Orthorhombic TaNb7P8 from first principles

The starting structure is that of NbP (I4_1md), with 1/8 of the Nb replaced by Ta in one ordered arrangement.

Our DFT code relaxed the cell in r2SCAN, with our DFT code's soft PAW datasets, plane waves to 500 eV, Gaussian smearing of 0.1 eV. A copy was also relaxed with PBEsol (our DFT code), the machine-learned potential MACE-MPA-0 and the hybrid HSE06 (our DFT code).

Computing times, on virtual CPUs of a shared AMD EPYC server
Method | k-points | One run
r2SCAN (our DFT code) | 7×7×3 | 2.5 min on 1 CPU
r2SCAN (VASP) | 7×7×3 | not given
PBEsol (our DFT code) | 7×7×3 | 75 s on 1 CPU
TM (VASP) | 7×7×3 | not given
r2SCAN+SOC (our DFT code) | 7×7×3 | 89 s on 6 CPUs
HSE06 (our DFT code) | 7×7×3 | 96 s on 8 CPUs
MACE-MPA-0 | n/a | under 1 s on 1 CPU
PBEsol+DMFT (w2dynamics) | 8×8×4 | not given
One run is the wall time to compute the 16-atom cell from scratch, at fixed geometry with those k-points, plus any analysis of its bands, orbitals and charges, which differs between methods. DMFT's k-points and times are for primitive cells, which can have fewer atoms, and one run covers its bands and all the iterations of its loop.

The formation energy's elemental references include orthorhombic P. HSE06 tends to make a metal's bands too wide and its moments too large, so a GGA is often nearer to measurement. The density of states is a broadened average over interpolated bands, and can be 20% or more from the value at the Fermi level itself.

Property | r2SCAN | PBEsol | MACE-MPA-0 | HSE06
Formation energy (eV/atom) | −1.100 | −1.102 | −0.963 | −1.180
Bulk modulus (GPa) | n/a | 205 | 207 | 211
Density of states within 0.4 eV of E_F (states/eV per atom) | 0.21 | 0.24 | n/a | 0.13
Shear modulus (GPa) | n/a | 118 | 112 | 122

At 0 K, PBEsol finds no imaginary vibration at the zone centre.

The crystal is orthorhombic (Cmm2). Its primitive cell in extended XYZ format, in Å:
16
Lattice="3.338 -3.3406 0 3.338 3.3406 0 0 0 11.4295" pbc="T T T"
P 1.669 1.67 10.488
P 5.01 0 7.627
P 3.338 0 4.768
P 3.338 1.665 1.908
P 0 0 4.768
P 3.338 -1.665 1.908
P 1.669 -1.67 10.488
P 1.666 0 7.627
Nb 1.669 1.67 5.714
Nb 3.338 -1.667 8.576
Nb 1.666 0 2.855
Nb 0 0 0.007
Nb 5.01 0 2.855
Nb 1.669 -1.67 5.714
Nb 3.338 1.667 8.576
Ta 3.338 0 11.429